Relaxed structures: Hf3Nb2C3N2

Films of Hf3Nb2C3N2 were cut with (001) or (110) faces. Each has the bulk's composition, and bare surfaces. Indices refer to the conventional cell of the ordered crystal (I4/mmm). The in-plane lattice was held at the bulk's, and all atoms relaxed.

The (001) surface of Hf3Nb2C3N2 (I4/mmm), 11.3 Å film, relaxed in r2SCAN:
10
Lattice="3.2005 0 0 0 3.2005 0 0 0 22.1711" pbc="T T F"
C 0 0 6.455
Nb 1.6 1.6 6.664
Hf 0 0 8.786
N 1.6 1.6 8.818
C 0 0 11.086
Hf 1.6 1.6 11.086
Hf 0 0 13.385
N 1.6 1.6 13.353
Nb 1.6 1.6 15.507
C 0 0 15.716

The (001) surface of Hf3Nb2C3N2 (I4/mmm), 11.3 Å film, relaxed in PBEsol:
10
Lattice="3.1799 0 0 0 3.1799 0 0 0 22.1711" pbc="T T F"
C 0 0 6.487
Nb 1.59 1.59 6.699
Hf 0 0 8.809
N 1.59 1.59 8.827
C 0 0 11.086
Hf 1.59 1.59 11.086
N 1.59 1.59 13.345
Hf 0 0 13.362
Nb 1.59 1.59 15.472
C 0 0 15.684

The (110) surface of Hf3Nb2C3N2 (I4/mmm), 9.0 Å film, relaxed in r2SCAN:
40
Lattice="4.5262 0 0 -2.2631 11.4014 0 0 0 19.7458" pbc="T T F"
C 0 0 6.364
Hf 2.263 0 6.513
N 2.263 2.28 6.524
C 0 4.59 6.452
C 2.263 6.811 6.452
N 0 9.121 6.524
Hf 0 2.325 6.568
Hf 2.263 9.077 6.568
Nb 2.263 4.636 6.669
Nb 0 6.766 6.669
C 2.263 0 8.684
N 0 2.291 8.679
C 2.263 4.564 8.705
C 0 6.838 8.705
N 2.263 9.111 8.679
Hf 0 0 8.761
Hf 2.263 2.28 8.777
Nb 0 4.619 8.825
Nb 2.263 6.782 8.825
Hf 0 9.121 8.777
Nb 2.263 4.619 10.92
Nb 0 6.782 10.92
Hf 2.263 0 10.985
Hf 0 2.28 10.968
C 0 4.564 11.041
C 2.263 6.838 11.041
Hf 2.263 9.121 10.968
C 0 0 11.062
N 2.263 2.291 11.067
N 0 9.111 11.067
Nb 0 4.636 13.077
Nb 2.263 6.766 13.077
Hf 0 0 13.233
N 0 2.28 13.222
Hf 2.263 2.325 13.178
Hf 0 9.077 13.178
N 2.263 9.121 13.222
C 2.263 4.59 13.294
C 0 6.811 13.294
C 2.263 0 13.382

The (110) surface of Hf3Nb2C3N2 (I4/mmm), 9.0 Å film, relaxed in PBEsol:
40
Lattice="4.4971 0 0 -2.2485 11.3117 0 0 0 19.7458" pbc="T T F"
C 0 0 6.39
Hf 2.249 0 6.531
N 2.249 2.272 6.524
C 0 4.559 6.481
C 2.249 6.753 6.481
N 0 9.04 6.524
Hf 0 2.303 6.589
Hf 2.249 9.008 6.589
Nb 2.249 4.583 6.689
Nb 0 6.729 6.689
C 2.249 0 8.692
N 0 2.277 8.693
C 2.249 4.535 8.723
C 0 6.776 8.723
N 2.249 9.035 8.693
Hf 0 0 8.763
Hf 2.249 2.266 8.786
Nb 0 4.57 8.822
Nb 2.249 6.742 8.822
Hf 0 9.046 8.786
Nb 2.249 4.57 10.924
Nb 0 6.742 10.924
Hf 2.249 0 10.983
Hf 0 2.266 10.96
C 0 4.535 11.023
C 2.249 6.776 11.023
Hf 2.249 9.046 10.96
C 0 0 11.053
N 2.249 2.277 11.053
N 0 9.035 11.053
Nb 0 4.583 13.056
Nb 2.249 6.729 13.056
Hf 0 0 13.215
N 0 2.272 13.222
Hf 2.249 2.303 13.156
Hf 0 9.008 13.156
N 2.249 9.04 13.222
C 2.249 4.559 13.264
C 0 6.753 13.264
C 2.249 0 13.356
